Relaxed structures: In5GaN6

In In5GaN6, one N atom in 12 (site 4 of 4) was replaced by C, O or P. All runs used one cell of 24 atoms, in which the atoms and the lattice relaxed.

In5GaN6 (R3), relaxed in BEEF-vdW (VASP):
{"group": "R3", "cell": {"a": 6.124, "c": 17.169}, "sites": [["Ga", "3a", 0, 0, 0.4993], ["In", "3a", 0, 0, 0.1637], ["In", "3a", 0, 0, 0.8363], ["In", "9b", 0.0067, 0.6731, 0.3331], ["N", "3a", 0, 0, 0.0362], ["N", "3a", 0, 0, 0.3819], ["N", "3a", 0, 0, 0.7101], ["N", "9b", 0.0257, 0.6709, 0.2044]]}

C substituting for N (site 4 of 4) in In5GaN6 (R3), 1 in 12, relaxed in r2SCAN (VASP):
24
Lattice="-6.0391 0 0 3.0196 5.23 0 3.0196 1.7433 -11.375" pbc="T T T"
N 0.925 1.644 -9.206
N -2.058 3.607 -9.206
N 1.134 5.209 -9.206
In -3.02 1.743 -8.58
In 0 3.487 -8.486
Ga 3.02 5.23 -8.54
C 3.02 5.23 -6.538
N -3.02 1.743 -6.421
N 0 3.487 -6.307
In 1.023 1.704 -5.651
In -2.055 3.492 -5.651
In 1.032 5.264 -5.651
N 1.154 1.736 -3.473
N -2.094 3.362 -3.473
N 0.939 5.362 -3.473
In 0 3.487 -2.867
Ga -3.02 1.743 -2.811
In 3.02 5.23 -2.804
N -3.02 1.743 -0.832
N 0 3.487 -0.733
N 3.02 5.23 -0.647
In -2.046 0.004 -0.003
In -5.013 1.77 -0.003
In -1.999 3.456 -0.003

C substituting for N (site 4 of 4) in In5GaN6 (R3), 1 in 12, relaxed in PBEsol (VASP):
24
Lattice="-6.0176 0 0 3.0088 5.2114 0 3.0088 1.7371 -11.3479" pbc="T T T"
N 0.921 1.637 -9.184
N -2.052 3.595 -9.184
N 1.131 5.19 -9.184
In -3.009 1.737 -8.558
In 0 3.474 -8.464
Ga 3.009 5.211 -8.518
C 3.009 5.211 -6.523
N -3.009 1.737 -6.406
N 0 3.474 -6.293
In 1.017 1.695 -5.637
In -2.049 3.483 -5.637
In 1.032 5.245 -5.637
N 1.15 1.729 -3.467
N -2.086 3.351 -3.467
N 0.936 5.343 -3.467
In 0 3.474 -2.861
Ga -3.009 1.737 -2.807
In 3.009 5.211 -2.797
N -3.009 1.737 -0.834
N 0 3.474 -0.732
N 3.009 5.211 -0.647
In -2.039 0.005 0
In -4.994 1.764 0
In -1.993 3.443 0

C substituting for N (site 4 of 4) in In5GaN6 (R3), 1 in 12, relaxed in BEEF-vdW (VASP):
24
Lattice="-6.1197 0 0 3.0599 5.2998 0 3.0599 1.7666 -11.5493" pbc="T T T"
N 0.938 1.664 -9.348
N -2.087 3.656 -9.348
N 1.15 5.28 -9.348
In -3.06 1.767 -8.707
Ga 3.06 5.3 -8.672
In 0 3.533 -8.618
C 3.06 5.3 -6.643
N -3.06 1.767 -6.518
N 0 3.533 -6.409
In 1.035 1.725 -5.737
In -2.083 3.541 -5.737
In 1.049 5.333 -5.737
N 1.17 1.759 -3.528
N -2.121 3.407 -3.528
N 0.952 5.433 -3.528
Ga -3.06 1.767 -2.853
In 0 3.533 -2.906
In 3.06 5.3 -2.843
N -3.06 1.767 -0.845
N 0 3.533 -0.743
N 3.06 5.3 -0.658
In -2.073 0.003 -0.001
In -5.081 1.794 -0.001
In -2.026 3.503 -0.001

O substituting for N (site 4 of 4) in In5GaN6 (R3), 1 in 12, relaxed in r2SCAN (VASP):
24
Lattice="-6.0549 0 0 3.0275 5.2437 0 3.0275 1.7479 -11.3466" pbc="T T T"
N 0.919 1.634 -9.146
N -2.072 3.631 -9.146
N 1.153 5.222 -9.146
In -3.027 1.748 -8.577
Ga 3.027 5.244 -8.6
In 0 3.496 -8.478
O 3.027 5.244 -6.539
N -3.027 1.748 -6.426
N 0 3.496 -6.31
In 1.05 1.753 -5.635
In -2.035 3.458 -5.635
In 0.985 5.277 -5.635
N 1.151 1.722 -3.472
N -2.112 3.386 -3.472
N 0.961 5.379 -3.472
In 0 3.496 -2.862
Ga -3.027 1.748 -2.809
In 3.027 5.244 -2.771
N -3.027 1.748 -0.825
N 0 3.496 -0.725
N 3.027 5.244 -0.609
In -2.056 0.003 0
In -5.024 1.779 0
In -2.002 3.461 0

O substituting for N (site 4 of 4) in In5GaN6 (R3), 1 in 12, relaxed in PBEsol (VASP):
24
Lattice="-6.0334 0 0 3.0167 5.2251 0 3.0167 1.7417 -11.3207" pbc="T T T"
In 0.968 1.746 -11.319
In -1.988 3.514 -11.319
In 1.02 5.19 -11.319
N 0.916 1.629 -9.127
N -2.064 3.617 -9.127
N 1.148 5.204 -9.127
In -3.017 1.742 -8.556
Ga 3.017 5.225 -8.583
In 0 3.483 -8.458
O 3.017 5.225 -6.523
N -3.017 1.742 -6.412
N 0 3.483 -6.297
In 1.046 1.746 -5.619
In -2.027 3.446 -5.619
In 0.982 5.257 -5.619
N 1.147 1.717 -3.463
N -2.104 3.374 -3.463
N 0.957 5.36 -3.463
In 0 3.483 -2.855
Ga -3.017 1.742 -2.804
In 3.017 5.225 -2.766
N -3.017 1.742 -0.826
N 0 3.483 -0.723
N 3.017 5.225 -0.611

O substituting for N (site 4 of 4) in In5GaN6 (R3), 1 in 12, relaxed in BEEF-vdW (VASP):
24
Lattice="-6.1363 0 0 3.0681 5.3142 0 3.0681 1.7714 -11.5283" pbc="T T T"
N 0.933 1.656 -9.296
N -2.101 3.679 -9.296
N 1.168 5.294 -9.296
In -3.068 1.771 -8.707
Ga 3.068 5.314 -8.743
In 0 3.543 -8.616
O 3.068 5.314 -6.629
N -3.068 1.771 -6.527
N 0 3.543 -6.418
In 1.067 1.784 -5.721
In -2.057 3.498 -5.721
In 0.989 5.346 -5.721
N 1.166 1.747 -3.529
N -2.138 3.431 -3.529
N 0.972 5.451 -3.529
Ga -3.068 1.771 -2.852
In 0 3.543 -2.9
In 3.068 5.314 -2.819
N -3.068 1.771 -0.84
N 0 3.543 -0.735
N 3.068 5.314 -0.628
In -2.081 0.003 -0.001
In -5.093 1.801 -0.001
In -2.03 3.51 -0.001

P substituting for N (site 4 of 4) in In5GaN6 (R3), 1 in 12, relaxed in r2SCAN (VASP):
24
Lattice="-6.1186 0 0 3.0593 5.2989 0 3.0593 1.7663 -11.5225" pbc="T T T"
N 0.956 1.684 -9.384
N -2.079 3.629 -9.384
N 1.123 5.285 -9.384
Ga 3.059 5.299 -8.914
In -3.059 1.766 -8.68
In 0 3.533 -8.619
P 3.059 5.299 -6.582
N -3.059 1.766 -6.519
N 0 3.533 -6.433
In 1.146 1.934 -5.632
In -1.958 3.34 -5.632
In 0.812 5.324 -5.632
N 1.181 1.794 -3.455
N -2.096 3.379 -3.455
N 0.915 5.425 -3.455
In 3.059 5.299 -2.9
Ga -3.059 1.766 -2.791
In 0 3.533 -2.807
N -3.059 1.766 -0.825
N 0 3.533 -0.673
N 3.059 5.299 -0.726
In -2.044 0.021 -0.038
In -5.078 1.76 -0.038
In -2.056 3.518 -0.038

P substituting for N (site 4 of 4) in In5GaN6 (R3), 1 in 12, relaxed in PBEsol (VASP):
24
Lattice="-6.0971 0 0 3.0486 5.2803 0 3.0486 1.7601 -11.4958" pbc="T T T"
N 0.954 1.679 -9.363
N -2.071 3.615 -9.363
N 1.117 5.266 -9.363
Ga 3.049 5.28 -8.903
In -3.049 1.76 -8.658
In 0 3.52 -8.598
P 3.049 5.28 -6.573
N -3.049 1.76 -6.504
N 0 3.52 -6.421
In 1.141 1.927 -5.616
In -1.95 3.328 -5.616
In 0.809 5.305 -5.616
N 1.177 1.788 -3.446
N -2.089 3.367 -3.446
N 0.911 5.406 -3.446
In 3.049 5.28 -2.898
Ga -3.049 1.76 -2.784
In 0 3.52 -2.798
N -3.049 1.76 -0.824
N 0 3.52 -0.668
N 3.049 5.28 -0.729
In -2.035 0.023 -0.036
In -5.059 1.751 -0.036
In -2.051 3.506 -0.036

P substituting for N (site 4 of 4) in In5GaN6 (R3), 1 in 12, relaxed in BEEF-vdW (VASP):
24
Lattice="-6.2013 0 0 3.1007 5.3705 0 3.1007 1.7902 -11.6956" pbc="T T T"
N 0.968 1.705 -9.526
N -2.108 3.679 -9.526
N 1.14 5.356 -9.526
Ga 3.101 5.371 -9.041
In -3.101 1.79 -8.806
In 0 3.58 -8.747
P 3.101 5.371 -6.682
N -3.101 1.79 -6.612
N 0 3.58 -6.527
In 1.158 1.956 -5.72
In -1.986 3.389 -5.72
In 0.828 5.396 -5.72
N 1.198 1.818 -3.511
N -2.125 3.424 -3.511
N 0.927 5.499 -3.511
In 3.101 5.371 -2.938
Ga -3.101 1.79 -2.836
In 0 3.58 -2.849
N -3.101 1.79 -0.84
N 0 3.58 -0.687
N 3.101 5.371 -0.734
In -2.073 0.021 -0.037
In -5.147 1.785 -0.037
In -2.082 3.565 -0.037
